Relaxed structures: NpOSe

Films of NpOSe with (100) faces were cut to different thicknesses. Each has the bulk's composition, and bare surfaces. The in-plane lattice was held at the bulk's, and all atoms relaxed.

The (100) surface of NpOSe (P4/nmm), 3.8 Å film, spin-polarized, relaxed in PBEsol:
6
Lattice="3.8172 0 0 0 6.8806 0 0 0 14.9086" pbc="T T F"
Se 1.909 3.994 5.979
O 0 0.576 6.71
Np 1.909 1.498 7.389
Np 0 5.383 7.519
O 1.909 6.305 8.198
Se 0 2.887 8.93

The (100) surface of NpOSe (P4/nmm), 5.7 Å film, spin-polarized, relaxed in PBEsol:
9
Lattice="3.8172 0 0 0 6.8806 0 0 0 16.8172" pbc="T T F"
O 0 0.573 5.956
Se 1.909 4.277 6.48
Np 1.909 1.157 6.611
Se 0 2.329 8.409
Np 0 5.192 8.409
O 1.909 6.682 8.409
Np 1.909 1.157 10.207
Se 1.909 4.277 10.338
O 0 0.573 10.862

The (100) surface of NpOSe (P4/nmm), 7.6 Å film, spin-polarized, relaxed in PBEsol:
12
Lattice="3.8172 0 0 0 6.8806 0 0 0 18.7258" pbc="T T F"
Se 1.909 4.029 6.068
O 0 0.332 6.369
Np 1.909 1.29 6.877
Np 0 5.312 7.758
O 1.909 6.498 8.089
Se 0 2.423 8.657
Se 1.909 4.458 10.069
O 0 0.382 10.637
Np 1.909 1.569 10.968
Np 0 5.591 11.848
O 1.909 6.548 12.357
Se 0 2.852 12.658

The (100) surface of NpOSe (P4/nmm), 9.5 Å film, spin-polarized, relaxed in PBEsol:
15
Lattice="3.8172 0 0 0 6.8806 0 0 0 20.6344" pbc="T T F"
O 0 0.722 6.108
Se 1.909 4.271 6.421
Np 1.909 1.407 6.714
Np 0 5.376 8.309
O 1.909 6.736 8.258
Se 0 2.424 8.598
Np 1.909 0.928 10.317
Se 1.909 4.277 10.317
O 0 6.663 10.317
Se 0 2.424 12.036
Np 0 5.376 12.325
O 1.909 6.736 12.376
Np 1.909 1.407 13.921
Se 1.909 4.271 14.214
O 0 0.722 14.526
